Relaxed structures: Hf3S4Se2

The amount of Br in a sheet of Hf3S4Se2 was varied, by putting it in place of one S atom (site 1 of 2) in cells of 27, 18 and 9 atoms. In each cell the atoms and the in-plane lattice relaxed.

Br substituting for S (site 1 of 2) in a sheet of Hf3S4Se2, 8.33% Br, spin-polarized, relaxed in PBEsol (GPAW):
27
Lattice="8.2296 7.1385 0 -10.2933 3.5685 0 0 0 16.2417" pbc="T T F"
Se -1.382 1.584 6.487
Se -2.076 5.178 6.509
Se -2.754 8.698 6.509
S -4.835 2.728 6.645
S 4.067 6.378 6.645
S -8.212 3.961 6.707
S 1.39 3.978 6.707
S -5.473 6.348 6.691
S 0.741 7.546 6.687
Hf -4.178 4.641 8.03
Hf 5.388 4.846 8.03
Hf -1.258 7.161 8.046
Hf 0.004 0.009 8.101
Hf -0.681 3.562 8.101
Hf -7.536 5.951 8.115
Hf -6.849 2.391 8.171
Hf 2.072 5.942 8.171
Hf 4.788 8.326 8.153
S -2.764 3.186 9.527
S 6.16 6.723 9.527
S -6.148 4.37 9.569
S 3.458 4.366 9.569
S 2.756 7.934 9.593
Se 0.682 1.982 9.74
Se -0.023 5.556 9.746
Br -3.455 6.737 9.74
Se -0.707 9.109 9.746

Br substituting for S (site 1 of 2) in a sheet of Hf3S4Se2, 12.5% Br, relaxed in PBEsol (GPAW):
18
Lattice="9.5758 -0.0028 0 -1.374 7.1302 0 0 0 16.2417" pbc="T T F"
Se 8.189 1.602 6.501
Se 7.512 5.12 6.507
S 4.047 6.332 6.602
S 2.075 0.402 6.701
S 4.792 2.772 6.683
S 1.425 3.971 6.677
Hf -0.564 3.584 8.043
Hf 5.371 4.816 8.049
Hf 0 0.001 8.102
Hf 6.102 1.095 8.051
Hf 2.78 2.368 8.149
Hf 2.035 5.957 8.166
S 6.117 6.727 9.518
S 4.133 0.789 9.591
S 3.443 4.368 9.584
Se 0.67 1.985 9.742
Br 6.821 3.164 9.754
Se -0.022 5.533 9.755

Br substituting for S (site 1 of 2) in a sheet of Hf3S4Se2, 25% Br, relaxed in PBEsol (GPAW):
9
Lattice="9.5986 0.0077 0 -0.6847 3.5527 0 0 0 16.2417" pbc="T T F"
Se 8.201 1.581 6.54
S 4.765 2.761 6.598
S 2.112 0.407 6.657
Hf 0.136 0.026 8.048
Hf 6.025 1.161 8.001
Hf 2.768 2.376 8.161
S 4.145 0.799 9.598
Br 6.818 3.156 9.731
Se 0.685 1.974 9.754
